Computed properties of Mn6Co2CN (P4/mmm)

Mn6Co2CN was derived from Mn6Zn2CN (P4/mmm) by replacing Zn by Hg, then replacing Hg by Co.

How was it computed?
Structure relaxed by PBE in the program VASP. Also run on that structure: TPSS (VASP). Relaxed separately: the machine-learned potential PET-OMat-S.

Computing times, on virtual CPUs of a shared server
Method | k-points | One run
PBE (VASP) | 8×8×4 | 2.9 min on 6 CPUs
TPSS (VASP) | 8×8×4 | 37 min on 6 CPUs
PET-OMat-S | n/a | under 1 s on 1 CPU
One run is the wall time to compute the 10-atom cell from scratch, at fixed geometry with those k-points, plus any analysis of its bands, orbitals and charges, which differs between methods.

A machine-learned potential finds that this structure, once disturbed, distorts and gains at least 25 meV per atom. The density of states is a broadened average over interpolated bands, and can be 20% or more from the value at the Fermi level itself. The formation energy's elemental references include diamond-cubic C and antiferromagnetic fcc Mn. The spins were started parallel, and another order may lie lower.

Where are the atoms?
Tetragonal, P4/mmm (No. 123), with a = 3.834 Å, c = 7.650 Å
C 1b (0, 0, 1/2)
N 1a (0, 0, 0)
Mn 2g (0, 0, 0.250), 2f (0, 1/2, 0), 2e (0, 1/2, 1/2)
Co 2h (1/2, 1/2, 0.248)

What is known of its stability?
At 0 K, PET-OMat-S finds it unstable, with imaginary vibration in a supercell of 40 atoms (down to 63i cm⁻¹).

What does the calculation predict?
Formation energy (eV/atom): PBE gives −0.004, PET-OMat-S gives −0.076
Spin moment per atom (μB): PBE gives 1.86, TPSS gives 1.92
Volume per atom (Å³): PBE gives 11.25, PET-OMat-S gives 10.94
Bulk modulus (GPa): PET-OMat-S gives 111
Density of states at E_F (states/eV per atom): PBE gives 0.93, TPSS gives 0.70

It has no band gap in PBE, and the states at the Fermi level are mainly Mn d and Co d.